Crystal record: AsSbSeTe2 (Cm)

AsSbSeTe2 was built from BiSbSeTe2 (Cm; itself made from Sb2Te3 by substitution) by replacing Bi by As.

Method
PBE+D3(BJ): plane-wave DFT (VASP), gave the structure
HSE06: hybrid DFT (VASP), at the PBE+D3(BJ) geometry
r2SCAN+rVV10: meta-GGA DFT (VASP), at the PBE+D3(BJ) geometry

Computing times, on virtual CPUs of a shared server
Method | k-points | One run
PBE+D3(BJ) (VASP) | 6×6×3 | 4 min on 1 CPU
r2SCAN+rVV10 (VASP) | 6×6×3 | 13 min on 2 CPUs
HSE06 (VASP) | 3×3×2 | 6.2 min on 4 CPUs
One run is the wall time to compute the 10-atom cell from scratch, at fixed geometry with those k-points, plus any analysis of its bands, orbitals and charges, which differs between methods.

The HSE06 k-mesh misses a band edge, which was reached by a step of 0.47 eV along the PBE+D3(BJ) bands. Spin-orbit coupling is left out of the properties listed below, though the crystal holds Te.

Structure
The crystal is monoclinic (Cm). Its primitive cell in POSCAR format:
AsSbSeTe2
1.0
7.3112 -2.0253 0.0498
7.3112 2.0253 0.0498
-0.8595 0 9.2893
Se Sb Te As
2 2 4 2
Direct
0.5692 0.5692 0.3739
0.6397 0.6397 0.9966
0.9888 0.9888 0.2172
0.7652 0.7652 0.8061
0.817 0.817 0.3592
0.1639 0.1639 0.619
0.4315 0.4315 0.6488
0.3669 0.3669 0.0092
0.0282 0.0282 0.7913
0.2296 0.2296 0.1787

Properties
Property | Method and value
Band gap (eV) | PBE+D3(BJ) gives 0.12, HSE06 gives 0.47, r2SCAN+rVV10 gives 0.24
Formation energy (eV/atom) | PBE+D3(BJ) gives −0.055
Volume per atom (Å³) | PBE+D3(BJ) gives 27.53

The PBE+D3(BJ) gap is so narrow that the bands may be crossed or inverted. The machine-learned potential PET-MAD-S 1.6+D3(BJ) has no result, as it relaxes the crystal to another structure.